Tetragonal BaCo2ZrO6 from first principles

The starting structure is that of NdCoO3 (Pm-3m), with Nd replaced by equal parts of Ba and Zr in one ordered arrangement.

Method
We optimised the atoms and lattice with plane-wave PBEsol in VASP, keeping the symmetry. We then ran PBE+U (GPAW; U = 3.3 eV on Co 3d) on the result. For comparison we relaxed it with the machine-learned potential SevenNet-0.

Computing times, on virtual CPUs of a shared server
Method | k-points | One run
PBEsol (VASP) | 9×9×5 | not given
PBE+U (GPAW) | 9×9×5 | 3.6 min on 2 CPUs
r2SCAN (Quantum ESPRESSO) | 9×9×5 | not given
SevenNet-0 | n/a | under 1 s on 1 CPU
One run is the wall time to compute the 10-atom cell from scratch, at fixed geometry with those k-points, plus any analysis of its bands, orbitals and charges, which differs between methods.

A machine-learned potential finds that this structure, once disturbed, distorts and gains at least 166 meV per atom. The properties listed below are for a state with no moment on Co.

Properties
Property | Method and value
Band gap (eV) | PBEsol gives 0.00, PBE+U gives 0.88
Formation energy (eV/atom) | PBEsol gives −1.959
Volume per atom (Å³) | PBEsol gives 10.36, SevenNet-0 gives 11.39
Bulk modulus (GPa) | SevenNet-0 gives 135

It has no band gap in PBEsol, and the states at the Fermi level are mainly Co d.

Stability
At 0 K, SevenNet-0 finds it unstable, with imaginary vibration at the zone centre (down to 212i cm⁻¹).

Structure
The crystal is tetragonal (P4/mmm). Its primitive cell in JSON:
{"lattice_angstrom": [[3.7028, 0.0, 0.0], [0.0, 3.7028, 0.0], [0.0, 0.0, 7.5587]], "species": ["O", "O", "O", "O", "O", "O", "Co", "Co", "Zr", "Ba"], "fractional": [[0.5, 0.5, 0.0], [0.0, 0.5, 0.1999], [0.5, 0.0, 0.1999], [0.5, 0.5, 0.5], [0.0, 0.5, 0.8001], [0.5, 0.0, 0.8001], [0.5, 0.5, 0.2466], [0.5, 0.5, 0.7534], [0.0, 0.0, 0.0], [0.0, 0.0, 0.5]]}